Relaxed structures: In3Ga2AlP6

In In3Ga2AlP6, one Ga atom in 6 (site 1 of 2) was replaced by Si or Pb. All runs used one cell of 36 atoms, in which the atoms and the lattice relaxed.

Si substituting for Ga (site 1 of 2) in In3Ga2AlP6 (P3m1), 1 in 6, relaxed in r2SCAN (VASP):
{"group": "P31m", "cell": {"a": 6.958, "c": 19.671}, "sites": [["Al", "3c", 0, 0.3294, 0.0066], ["Ga", "2b", "1/3", "2/3", 0.1641], ["Ga", "3c", 0, 0.3338, 0.4959], ["In", "1a", 0, 0, 0.664], ["In", "2b", "1/3", "2/3", 0.6636], ["In", "3c", 0, 0.6658, 0.841], ["In", "3c", 0, 0.6666, 0.3302], ["P", "1a", 0, 0, 0.278], ["P", "1a", 0, 0, 0.7934], ["P", "2b", "1/3", "2/3", 0.2829], ["P", "2b", "1/3", "2/3", 0.7927], ["P", "3c", 0, 0.3202, 0.1278], ["P", "3c", 0, 0.3333, 0.6158], ["P", "3c", 0, 0.6641, 0.9718], ["P", "3c", 0, 0.668, 0.4592], ["Si", "1a", 0, 0, 0.1631]]}

Pb substituting for Ga (site 1 of 2) in In3Ga2AlP6 (P3m1), 1 in 6, spin-polarized, relaxed in r2SCAN (VASP):
{"group": "P31m", "cell": {"a": 7.024, "c": 19.81}, "sites": [["Al", "3c", 0, 0.3405, 0.0038], ["Ga", "2b", "1/3", "2/3", 0.165], ["Ga", "3c", 0, 0.3334, 0.4984], ["In", "1a", 0, 0, 0.6629], ["In", "2b", "1/3", "2/3", 0.6641], ["In", "3c", 0, 0.6626, 0.3331], ["In", "3c", 0, 0.6688, 0.8388], ["P", "1a", 0, 0, 0.2919], ["P", "1a", 0, 0, 0.7909], ["P", "2b", "1/3", "2/3", 0.2841], ["P", "2b", "1/3", "2/3", 0.7927], ["P", "3c", 0, 0.3337, 0.6174], ["P", "3c", 0, 0.3762, 0.1226], ["P", "3c", 0, 0.6655, 0.4622], ["P", "3c", 0, 0.6713, 0.9685], ["Pb", "1a", 0, 0, 0.1578]]}

Pb substituting for Ga (site 1 of 2) in In3Ga2AlP6 (P3m1), 1 in 6, spin-polarized, relaxed in PBEsol (VASP):
{"group": "P31m", "cell": {"a": 7.001, "c": 19.73}, "sites": [["Al", "3c", 0, 0.3402, 0.0036], ["Ga", "2b", "1/3", "2/3", 0.1653], ["Ga", "3c", 0, 0.3334, 0.4982], ["In", "1a", 0, 0, 0.6628], ["In", "2b", "1/3", "2/3", 0.6642], ["In", "3c", 0, 0.6631, 0.3332], ["In", "3c", 0, 0.669, 0.8388], ["P", "1a", 0, 0, 0.2912], ["P", "1a", 0, 0, 0.7907], ["P", "2b", "1/3", "2/3", 0.2845], ["P", "2b", "1/3", "2/3", 0.7928], ["P", "3c", 0, 0.3339, 0.6174], ["P", "3c", 0, 0.3759, 0.1229], ["P", "3c", 0, 0.6657, 0.4622], ["P", "3c", 0, 0.6714, 0.9684], ["Pb", "1a", 0, 0, 0.157]]}
